Relaxed structures: Bi2GeO5

A uniaxial stress strained Bi2GeO5 along [010]. Positive strain is tensile. The atoms and the rest of the lattice relaxed, so that the only stress is the imposed one.

Bi2GeO5 (Cmc21), -1.2% uniaxial strain along [010], relaxed in r2SCAN (VASP):
{"group": "Cmc2_1", "cell": {"a": 15.821, "b": 5.455, "c": 5.402}, "sites": [["Bi", "8b", 0.1682, 0.2225, 0.9978], ["Ge", "4a", 0, 0.3126, 0.5343], ["O", "4a", 0, 0.412, 0.2179], ["O", "8b", 0.0961, 0.1688, 0.5871], ["O", "8b", 0.2479, 0.0117, 0.2704]]}

Bi2GeO5 (Cmc21), -1.2% uniaxial strain along [010], relaxed in PBEsol (Quantum ESPRESSO):
{"group": "Cmc2_1", "cell": {"a": 15.722, "b": 5.445, "c": 5.358}, "sites": [["Bi", "8b", 0.168, 0.2257, 0.0068], ["Ge", "4a", 0, 0.3143, 0.5289], ["O", "4a", 0, 0.4007, 0.2031], ["O", "8b", 0.0974, 0.1754, 0.586], ["O", "8b", 0.2497, 0.4939, 0.7726]]}

Bi2GeO5 (Cmc21), -2.4% uniaxial strain along [010], relaxed in r2SCAN (VASP):
{"group": "Cmc2_1", "cell": {"a": 15.91, "b": 5.389, "c": 5.407}, "sites": [["Bi", "8b", 0.1681, 0.2246, 0.4991], ["Ge", "4a", 0, 0.3118, 0.0336], ["O", "4a", 0, 0.4091, 0.7164], ["O", "8b", 0.0959, 0.1689, 0.0871], ["O", "8b", 0.2471, 0.0113, 0.7702]]}

Bi2GeO5 (Cmc21), -2.4% uniaxial strain along [010], relaxed in PBEsol (Quantum ESPRESSO):
{"group": "Cmc2_1", "cell": {"a": 15.808, "b": 5.379, "c": 5.366}, "sites": [["Bi", "8b", 0.1679, 0.2278, 0.0078], ["Ge", "4a", 0, 0.3139, 0.5282], ["O", "4a", 0, 0.3977, 0.2019], ["O", "8b", 0.0973, 0.1762, 0.5859], ["O", "8b", 0.2496, 0.0058, 0.2726]]}

Bi2GeO5 (Cmc21), -3.6% uniaxial strain along [010], relaxed in r2SCAN (VASP):
{"group": "Cmc2_1", "cell": {"a": 15.999, "b": 5.322, "c": 5.412}, "sites": [["Bi", "8b", 0.168, 0.2268, 0.5002], ["Ge", "4a", 0, 0.3109, 0.0327], ["O", "4a", 0, 0.4063, 0.7149], ["O", "8b", 0.0958, 0.1689, 0.0872], ["O", "8b", 0.2463, 0.0111, 0.7702]]}

Bi2GeO5 (Cmc21), -3.6% uniaxial strain along [010], relaxed in PBEsol (Quantum ESPRESSO):
{"group": "Cmc2_1", "cell": {"a": 15.894, "b": 5.313, "c": 5.373}, "sites": [["Bi", "8b", 0.1678, 0.23, 0.5088], ["Ge", "4a", 0, 0.3134, 0.0274], ["O", "4a", 0, 0.3945, 0.7007], ["O", "8b", 0.0972, 0.177, 0.0859], ["O", "8b", 0.2488, 0.0057, 0.7727]]}

Bi2GeO5 (Cmc21), -3.6% uniaxial strain along [010], other dimensions held, relaxed in r2SCAN (VASP):
{"group": "Cmc2_1", "cell": {"a": 15.734, "b": 5.322, "c": 5.399}, "sites": [["Bi", "8b", 0.1677, 0.2277, 0.5061], ["Ge", "4a", 0, 0.3119, 0.0281], ["O", "4a", 0, 0.4042, 0.709], ["O", "8b", 0.0972, 0.1717, 0.0839], ["O", "8b", 0.2476, 0.0086, 0.7729]]}

Bi2GeO5 (Cmc21), -3.6% uniaxial strain along [010], other dimensions held, relaxed in PBEsol (Quantum ESPRESSO):
{"group": "Cmc2_1", "cell": {"a": 15.633, "b": 5.313, "c": 5.353}, "sites": [["Bi", "8b", 0.1673, 0.231, 0.5139], ["Ge", "4a", 0, 0.3141, 0.0235], ["O", "4a", 0, 0.3927, 0.6953], ["O", "8b", 0.0986, 0.1793, 0.0826], ["O", "8b", 0.2497, 0.0044, 0.7755]]}
